CsZnAs3O6 (R3)

This crystal was built from CsCdN3O6 (R3) by replacing N by As, then replacing Cd by Zn.

How was it computed?
VASP relaxed the cell in r2SCAN, with PBE PAW potentials (O, Zn, As, Cs_sv), a 520 eV cutoff, Gaussian smearing of 0.02 eV. That geometry also served for the hybrid PBE0@PBE (GPAW). A copy was also relaxed with PBEsol (Quantum ESPRESSO) and the machine-learned potential MACE-MPA-0.

Computing times, on virtual CPUs of a shared AMD EPYC server
Method | k-points | One run
r2SCAN (VASP) | 4×4×4 | not given
r2SCAN (GPAW) | 4×4×4 | 5.8 min on 8 CPUs
PBEsol (Quantum ESPRESSO) | 4×4×4 | not given
r2SCAN+D3(BJ) (GPAW) | 4×4×4 | 6 min on 8 CPUs
PBE0@PBE (GPAW) | 2×2×2 | 1.7 min on 2 CPUs
MACE-MPA-0 | n/a | under 1 s on 1 CPU
One run is the wall time to compute the 11-atom cell from scratch, at fixed geometry with those k-points, plus any analysis of its bands, orbitals and charges, which differs between methods.

The PBE0@PBE k-mesh misses a band edge, which was reached by a step of 0.27 eV along the r2SCAN bands.

What does the calculation predict?
Band gap (eV): r2SCAN gives 3.40, PBE0@PBE gives 5.02, PBEsol gives 2.86
Formation energy (eV/atom): r2SCAN gives −1.455, PBEsol gives −1.304, MACE-MPA-0 gives −1.453
Volume per atom (Å³): r2SCAN gives 18.53, PBEsol gives 18.19, MACE-MPA-0 gives 21.02
Harmonic-mean electron mass (m_e): r2SCAN gives 0.909, PBEsol gives 0.883
Highest TO phonon at Γ (cm⁻¹): PBEsol gives 784, MACE-MPA-0 gives 777

In r2SCAN the gap is indirect.

What is known of its stability?
At 0 K, PBEsol finds no imaginary vibration at the zone centre, though MACE-MPA-0 finds almost no stiffness against one strain.

Where are the atoms?
The crystal is trigonal, R3 (No. 146, hexagonal axes), with a = 9.393 Å, c = 8.002 Å. Its sites are As 9b (0.3813, 0.1285, 0.170); O 9b (0.0357, 0.3347, 0.326), 9b (0.2149, 0.1537, 0.139); Zn 3a (0, 0, 0.054); Cs 3a (0, 0, 0.472). As has 3 O at 1.71 to 1.83 Å.